Relaxed structures: Sb2Te3

A uniaxial stress strained a sheet of Sb2Te3 in its plane, at right angles to a shortest lattice vector. Positive strain is tensile. The atoms and the rest of the lattice relaxed, so that the only stress is the imposed one.

A sheet of Sb2Te3, +1% uniaxial strain in its plane, at right angles to a shortest lattice vector, relaxed in LDA (VASP):
10
Lattice="10.4622 0 0 0 4.1877 0 0 0 18.4727" pbc="T T F"
Te 8.549 3.141 6.04
Te 5.065 1.047 7.322
Sb 10.099 1.047 7.344
Sb 6.771 3.141 8.502
Te 1.782 3.141 8.679
Te 8.68 1.047 9.794
Sb 3.691 1.047 9.971
Sb 0.363 3.141 11.129
Te 5.397 3.141 11.15
Te 1.913 1.047 12.433

A sheet of Sb2Te3, +2% uniaxial strain in its plane, at right angles to a shortest lattice vector, relaxed in LDA (VASP):
10
Lattice="10.5657 0 0 0 4.1813 0 0 0 18.4727" pbc="T T F"
Te 8.621 3.136 6.064
Te 5.152 1.045 7.325
Sb 10.174 1.045 7.365
Sb 6.844 3.136 8.529
Te 1.799 3.136 8.653
Te 8.767 1.045 9.82
Sb 3.722 1.045 9.943
Sb 0.392 3.136 11.107
Te 5.414 3.136 11.148
Te 1.945 1.045 12.409

A sheet of Sb2Te3, +4% uniaxial strain in its plane, at right angles to a shortest lattice vector, relaxed in LDA (VASP):
10
Lattice="10.7729 0 0 0 4.1684 0 0 0 18.4727" pbc="T T F"
Te 8.762 3.126 6.115
Te 5.329 1.042 7.331
Sb 10.327 1.042 7.407
Te 1.829 3.126 8.602
Sb 6.989 3.126 8.585
Sb 3.784 1.042 9.888
Te 8.944 1.042 9.871
Sb 0.446 3.126 11.066
Te 5.444 3.126 11.142
Te 2.011 1.042 12.358

A sheet of Sb2Te3, +4% uniaxial strain in its plane, at right angles to a shortest lattice vector, other dimensions held, relaxed in LDA (VASP):
10
Lattice="10.7729 0 0 0 4.1939 0 0 0 18.4727" pbc="T T F"
Te 8.768 3.145 6.126
Te 5.348 1.048 7.334
Sb 10.326 1.048 7.413
Te 1.83 3.145 8.597
Sb 6.993 3.145 8.595
Sb 3.78 1.048 9.878
Te 8.943 1.048 9.876
Sb 0.446 3.145 11.059
Te 5.424 3.145 11.139
Te 2.005 1.048 12.347
